Relaxed structures: Ti2Pt2GeSi

In Ti2Pt2GeSi, every Ge atom was replaced by Sn or Pb. Each began in the structure of Ti2Pt2GeSi, and the atoms and the lattice relaxed within its symmetry.

Ti2Pt2GeSi (P-4m2), relaxed in LAK (VASP):
{"group": "P-4m2", "cell": {"a": 4.212, "c": 5.938}, "sites": [["Ge", "1b", 0.5, 0.5, 0], ["Pt", "2g", 0, 0.5, 0.7427], ["Si", "1d", 0, 0, 0.5], ["Ti", "1a", 0, 0, 0], ["Ti", "1c", 0.5, 0.5, 0.5]]}

Ti2Pt2GeSi (P-4m2), relaxed in HSE12s (VASP):
{"group": "P-4m2", "cell": {"a": 4.152, "c": 5.875}, "sites": [["Ge", "1b", 0.5, 0.5, 0], ["Pt", "2g", 0, 0.5, 0.7434], ["Si", "1d", 0, 0, 0.5], ["Ti", "1a", 0, 0, 0], ["Ti", "1c", 0.5, 0.5, 0.5]]}

Ti2Pt2GeSi (P-4m2), relaxed in HSE06 (VASP):
{"group": "P-4m2", "cell": {"a": 4.161, "c": 5.89}, "sites": [["Ge", "1b", 0.5, 0.5, 0], ["Pt", "2g", 0, 0.5, 0.7433], ["Si", "1d", 0, 0, 0.5], ["Ti", "1a", 0, 0, 0], ["Ti", "1c", 0.5, 0.5, 0.5]]}

Ti2Pt2SnSi (P-4m2), relaxed in LAK (VASP):
{"group": "P-4m2", "cell": {"a": 4.293, "c": 6.103}, "sites": [["Pt", "2g", 0, 0.5, 0.7312], ["Si", "1d", 0, 0, 0.5], ["Sn", "1b", 0.5, 0.5, 0], ["Ti", "1a", 0, 0, 0], ["Ti", "1c", 0.5, 0.5, 0.5]]}

Ti2Pt2SnSi (P-4m2), relaxed in HSE12s (VASP):
{"group": "P-4m2", "cell": {"a": 4.23, "c": 6.017}, "sites": [["Pt", "2g", 0, 0.5, 0.7326], ["Si", "1d", 0, 0, 0.5], ["Sn", "1b", 0.5, 0.5, 0], ["Ti", "1a", 0, 0, 0], ["Ti", "1c", 0.5, 0.5, 0.5]]}

Ti2Pt2SnSi (P-4m2), relaxed in HSE06 (VASP):
{"group": "P-4m2", "cell": {"a": 4.239, "c": 6.031}, "sites": [["Pt", "2g", 0, 0.5, 0.7324], ["Si", "1d", 0, 0, 0.5], ["Sn", "1b", 0.5, 0.5, 0], ["Ti", "1a", 0, 0, 0], ["Ti", "1c", 0.5, 0.5, 0.5]]}

Ti2Pt2PbSi (P-4m2), relaxed in PBEsol (Quantum ESPRESSO):
{"group": "P-4m2", "cell": {"a": 4.255, "c": 6.095}, "sites": [["Pb", "1b", 0.5, 0.5, 0], ["Pt", "2g", 0, 0.5, 0.7233], ["Si", "1d", 0, 0, 0.5], ["Ti", "1a", 0, 0, 0], ["Ti", "1c", 0.5, 0.5, 0.5]]}

Ti2Pt2PbSi (P-4m2), relaxed in LAK (VASP):
{"group": "P-4m2", "cell": {"a": 4.317, "c": 6.207}, "sites": [["Pb", "1b", 0.5, 0.5, 0], ["Pt", "2g", 0, 0.5, 0.7212], ["Si", "1d", 0, 0, 0.5], ["Ti", "1a", 0, 0, 0], ["Ti", "1c", 0.5, 0.5, 0.5]]}

Ti2Pt2PbSi (P-4m2), relaxed in HSE12s (VASP):
{"group": "P-4m2", "cell": {"a": 4.252, "c": 6.089}, "sites": [["Pb", "1b", 0.5, 0.5, 0], ["Pt", "2g", 0, 0.5, 0.7248], ["Si", "1d", 0, 0, 0.5], ["Ti", "1a", 0, 0, 0], ["Ti", "1c", 0.5, 0.5, 0.5]]}

Ti2Pt2PbSi (P-4m2), relaxed in HSE06 (VASP):
{"group": "P-4m2", "cell": {"a": 4.263, "c": 6.104}, "sites": [["Pb", "1b", 0.5, 0.5, 0], ["Pt", "2g", 0, 0.5, 0.7246], ["Si", "1d", 0, 0, 0.5], ["Ti", "1a", 0, 0, 0], ["Ti", "1c", 0.5, 0.5, 0.5]]}

Ti2Pt2SnSi (P-4m2), held on the lattice of Ti2Pt2GeSi, relaxed in r2SCAN (VASP):
{"group": "P-4m2", "cell": {"a": 4.177, "c": 5.915}, "sites": [["Pt", "2g", 0, 0.5, 0.7315], ["Si", "1d", 0, 0, 0.5], ["Sn", "1b", 0.5, 0.5, 0], ["Ti", "1a", 0, 0, 0], ["Ti", "1c", 0.5, 0.5, 0.5]]}

Ti2Pt2SnSi (P-4m2), held on the lattice of Ti2Pt2GeSi, relaxed in PBEsol (Quantum ESPRESSO):
{"group": "P-4m2", "cell": {"a": 4.154, "c": 5.881}, "sites": [["Pt", "2g", 0, 0.5, 0.7312], ["Si", "1d", 0, 0, 0.5], ["Sn", "1b", 0.5, 0.5, 0], ["Ti", "1a", 0, 0, 0], ["Ti", "1c", 0.5, 0.5, 0.5]]}

Ti2Pt2SnSi (P-4m2), held on the lattice of Ti2Pt2GeSi, relaxed in LAK (VASP):
{"group": "P-4m2", "cell": {"a": 4.211, "c": 5.939}, "sites": [["Pt", "2g", 0, 0.5, 0.7312], ["Si", "1d", 0, 0, 0.5], ["Sn", "1b", 0.5, 0.5, 0], ["Ti", "1a", 0, 0, 0], ["Ti", "1c", 0.5, 0.5, 0.5]]}

Ti2Pt2SnSi (P-4m2), held on the lattice of Ti2Pt2GeSi, relaxed in HSE12s (VASP):
{"group": "P-4m2", "cell": {"a": 4.152, "c": 5.875}, "sites": [["Pt", "2g", 0, 0.5, 0.7323], ["Si", "1d", 0, 0, 0.5], ["Sn", "1b", 0.5, 0.5, 0], ["Ti", "1a", 0, 0, 0], ["Ti", "1c", 0.5, 0.5, 0.5]]}

Ti2Pt2SnSi (P-4m2), held on the lattice of Ti2Pt2GeSi, relaxed in HSE06 (VASP):
{"group": "P-4m2", "cell": {"a": 4.162, "c": 5.891}, "sites": [["Pt", "2g", 0, 0.5, 0.7322], ["Si", "1d", 0, 0, 0.5], ["Sn", "1b", 0.5, 0.5, 0], ["Ti", "1a", 0, 0, 0], ["Ti", "1c", 0.5, 0.5, 0.5]]}
